Relaxed structures: Al3AsSb2

Films of Al3AsSb2 with (11-20) faces were cut to different thicknesses. Each has the bulk's composition, and bare surfaces. Indices refer to the conventional cell of the ordered crystal (P3m1). On the cubic axes of the simpler crystal in which As and Sb aren't told apart, (11-20) is of the type {110}. The in-plane lattice was held at the bulk's, and all atoms relaxed.

The (11-20) surface of Al3AsSb2 (P3m1), 4.2 Å film, relaxed in PBEsol (VASP):
12
Lattice="10.4165 0 0 0 7.3585 0 0 0 15.1206" pbc="T T F"
Sb 5.897 1.064 6.13
Sb 9.438 5.872 6.123
As 2.456 3.485 6.456
Al 3.547 1.472 7.317
Al 7.085 6.34 7.288
Al 0.222 3.844 7.359
Al 0.222 0.165 7.761
Al 7.085 2.66 7.832
Al 3.547 5.151 7.804
As 2.456 7.164 8.665
Sb 9.438 2.192 8.998
Sb 5.897 4.743 8.99

The (11-20) surface of Al3AsSb2 (P3m1), 6.4 Å film, relaxed in PBEsol (VASP):
18
Lattice="10.4165 0 0 0 7.3585 0 0 0 17.2412" pbc="T T F"
Sb 5.991 1.279 6.147
Sb 9.671 6.193 6.161
As 2.611 3.65 6.433
Al 7.113 6.353 6.895
Al 3.491 1.437 7.038
Al 0.243 3.87 6.954
Al 6.696 2.146 8.621
Sb 9.405 2.216 8.621
Al 3.207 4.699 8.621
Sb 5.911 4.723 8.621
Al 10.402 7.077 8.621
As 2.491 7.159 8.621
Al 3.491 1.437 10.203
Al 0.243 3.87 10.287
Al 7.113 6.353 10.347
As 2.611 3.65 10.809
Sb 5.991 1.279 11.094
Sb 9.671 6.193 11.08

The (11-20) surface of Al3AsSb2 (P3m1), 8.5 Å film, relaxed in PBEsol (VASP):
24
Lattice="10.4165 0 0 0 7.3585 0 0 0 19.3618" pbc="T T F"
Sb 5.982 1.27 6.086
Sb 9.643 6.172 6.079
As 2.636 3.661 6.484
Al 7.141 6.421 6.992
Al 0.289 3.947 7.054
Al 3.565 1.492 7.197
Al 6.823 2.276 8.42
Al 0.023 7.179 8.433
Al 3.254 4.79 8.584
Sb 9.49 2.298 8.697
Sb 5.94 4.785 8.691
As 2.504 7.218 8.7
Sb 5.94 1.106 10.671
As 2.504 3.539 10.662
Sb 9.49 5.978 10.665
Al 3.254 1.111 10.778
Al 0.023 3.5 10.929
Al 6.823 5.955 10.941
Al 3.565 5.171 12.165
Al 0.289 0.268 12.308
Al 7.141 2.742 12.37
As 2.636 7.34 12.878
Sb 9.643 2.493 13.283
Sb 5.982 4.949 13.276

The (11-20) surface of Al3AsSb2 (P3m1), 10.6 Å film, relaxed in PBEsol (VASP):
30
Lattice="10.4165 0 0 0 7.3585 0 0 0 21.4824" pbc="T T F"
Sb 5.995 1.317 6.109
Sb 9.693 6.225 6.099
As 2.665 3.683 6.544
Al 7.168 6.452 6.933
Al 0.302 3.971 7.018
Al 3.585 1.505 7.214
Al 6.802 2.296 8.474
Al 0.05 7.2 8.478
Sb 9.473 2.301 8.594
Sb 5.954 4.809 8.588
Al 3.275 4.8 8.658
As 2.52 7.223 8.706
Al 3.239 1.136 10.741
Sb 5.927 1.156 10.741
Al 0.051 3.552 10.741
As 2.543 3.587 10.741
Al 6.916 6.037 10.741
Sb 9.586 6.059 10.741
Al 3.275 4.8 12.825
As 2.52 7.223 12.777
Sb 9.473 2.301 12.888
Sb 5.954 4.809 12.894
Al 6.802 2.296 13.008
Al 0.05 7.2 13.004
Al 3.585 1.505 14.268
Al 0.302 3.971 14.464
Al 7.168 6.452 14.549
As 2.665 3.683 14.939
Sb 5.995 1.317 15.374
Sb 9.693 6.225 15.383
